Relaxed structures: OsSi

In OsSi, every Si atom was replaced by Ge or Pb. Each began in the structure of OsSi, and the atoms and the lattice relaxed within its symmetry.

OsGe (P213), relaxed in PBEsol (GPAW):
{"group": "P2_13", "cell": {"a": 4.88}, "sites": [["Ge", "4a", 0.1643, 0.3357, 0.6643], ["Os", "4a", 0.1243, 0.1243, 0.1243]]}

OsGe (P213), held on the lattice of OsSi, relaxed in PBEsol (GPAW):
{"group": "P2_13", "cell": {"a": 4.743}, "sites": [["Ge", "4a", 0.1608, 0.3392, 0.6608], ["Os", "4a", 0.1334, 0.1334, 0.1334]]}
